Relaxed structures: RuNiSi2

Hydrostatic pressure was applied to RuNiSi2. The atoms and the lattice relaxed at each pressure.

RuNiSi2 (P4/mmm), at 1.5 GPa, relaxed in PBEsol (Quantum ESPRESSO):
{"group": "P4/mmm", "cell": {"a": 2.902, "c": 5.501}, "sites": [["Ni", "1d", 0.5, 0.5, 0.5], ["Ru", "1c", 0.5, 0.5, 0], ["Si", "2g", 0, 0, 0.265]]}

RuNiSi2 (P4/mmm), at 1.5 GPa, relaxed in PBE (VASP):
{"group": "P4/mmm", "cell": {"a": 2.933, "c": 5.552}, "sites": [["Ni", "1d", 0.5, 0.5, 0.5], ["Ru", "1c", 0.5, 0.5, 0], ["Si", "2g", 0, 0, 0.2649]]}

RuNiSi2 (P4/mmm), at 1.5 GPa, relaxed in r2SCAN (VASP):
{"group": "P4/mmm", "cell": {"a": 2.904, "c": 5.507}, "sites": [["Ni", "1d", 0.5, 0.5, 0.5], ["Ru", "1c", 0.5, 0.5, 0], ["Si", "2g", 0, 0, 0.2661]]}

RuNiSi2 (P4/mmm), at 3 GPa, relaxed in PBEsol (Quantum ESPRESSO):
{"group": "P4/mmm", "cell": {"a": 2.896, "c": 5.49}, "sites": [["Ni", "1d", 0.5, 0.5, 0.5], ["Ru", "1c", 0.5, 0.5, 0], ["Si", "2g", 0, 0, 0.2652]]}

RuNiSi2 (P4/mmm), at 3 GPa, relaxed in PBE (VASP):
{"group": "P4/mmm", "cell": {"a": 2.926, "c": 5.54}, "sites": [["Ni", "1d", 0.5, 0.5, 0.5], ["Ru", "1c", 0.5, 0.5, 0], ["Si", "2g", 0, 0, 0.2651]]}

RuNiSi2 (P4/mmm), at 3 GPa, relaxed in r2SCAN (VASP):
{"group": "P4/mmm", "cell": {"a": 2.899, "c": 5.498}, "sites": [["Ni", "1d", 0.5, 0.5, 0.5], ["Ru", "1c", 0.5, 0.5, 0], ["Si", "2g", 0, 0, 0.2662]]}

RuNiSi2 (P4/mmm), at 6 GPa, relaxed in PBEsol (Quantum ESPRESSO):
{"group": "P4/mmm", "cell": {"a": 2.884, "c": 5.473}, "sites": [["Ni", "1d", 0.5, 0.5, 0.5], ["Ru", "1c", 0.5, 0.5, 0], ["Si", "2g", 0, 0, 0.2654]]}

RuNiSi2 (P4/mmm), at 6 GPa, relaxed in PBE (VASP):
{"group": "P4/mmm", "cell": {"a": 2.913, "c": 5.518}, "sites": [["Ni", "1d", 0.5, 0.5, 0.5], ["Ru", "1c", 0.5, 0.5, 0], ["Si", "2g", 0, 0, 0.2654]]}

RuNiSi2 (P4/mmm), at 6 GPa, relaxed in r2SCAN (VASP):
{"group": "P4/mmm", "cell": {"a": 2.887, "c": 5.478}, "sites": [["Ni", "1d", 0.5, 0.5, 0.5], ["Ru", "1c", 0.5, 0.5, 0], ["Si", "2g", 0, 0, 0.2663]]}
